Crystal record: Cs2AgCl (R3m)

The starting structure is a calculated one from the Alexandria database (agm005116344).

How was it computed?
The geometry is from HSE06 (VASP, 450 eV cutoff) under symmetry constraints. Single-point runs followed with revTPSS (VASP). Values from r2SCAN (VASP) and the machine-learned potential MACE-MPA-0 follow a separate relaxation.

Computing times, on virtual CPUs of a shared Intel Xeon server
Method | k-points | One run
HSE06 (VASP) | 3×3×3 | not given
r2SCAN (VASP) | 7×7×7 | not given
revTPSS (VASP) | 7×7×7 | not given
TASK (GPAW) | 7×7×7 | 12 min on 2 CPUs
B3PW91 (VASP) | 4×4×4 | not given
MACE-MPA-0 | n/a | under 1 s on 1 CPU
One run is the wall time to compute the 4-atom cell from scratch, at fixed geometry with those k-points, plus any analysis of its bands, orbitals and charges, which differs between methods. Semilocal runs correct the energies, forces and stresses of HSE06 (VASP) for a coarse k-mesh, and a single run's time leaves them out.

The HSE06 k-mesh is coarse, which can put its gap about 0.05 eV off.

Where are the atoms?
The crystal is trigonal (R3m). Its primitive cell in POSCAR format:
Cs2AgCl
1.0
2.5344 4.3898 0
-2.5344 4.3898 0
0 -2.9265 9.0165
Cl Ag Cs
1 1 2
Direct
0.4085 0.4085 0.2255
0.5758 0.5758 0.7274
0.001 0.001 0.003
0.8162 0.8162 0.4487

What is known of its stability?
At 0 K, PBEsol in the program VASP finds no imaginary vibration at the zone centre.

What does the calculation predict?
Property | Method and value
Band gap (eV) | HSE06 gives 1.72, r2SCAN gives 1.66, revTPSS gives 1.57
Formation energy (eV/atom) | HSE06 gives −0.950, r2SCAN gives −1.013, MACE-MPA-0 gives −0.956
Volume per atom (Å³) | HSE06 gives 50.16, r2SCAN gives 47.95, MACE-MPA-0 gives 50.01
Bulk modulus (GPa) | MACE-MPA-0 gives 8
Harmonic-mean electron mass (m_e) | r2SCAN gives 0.425
Harmonic-mean hole mass (m_e) | r2SCAN gives 1.92
Shear modulus (GPa) | MACE-MPA-0 gives 3
Debye temperature from elasticity (K) | MACE-MPA-0 gives 92
Highest TO phonon at Γ (cm⁻¹) | r2SCAN gives 110, MACE-MPA-0 gives 89

In HSE06 the gap is indirect; the valence edge is mainly Ag s. TASK in the program GPAW disagrees on the band gap, giving 3.25 eV. The hybrid B3PW91 in the program VASP disagrees on the band gap, giving 2.33 eV.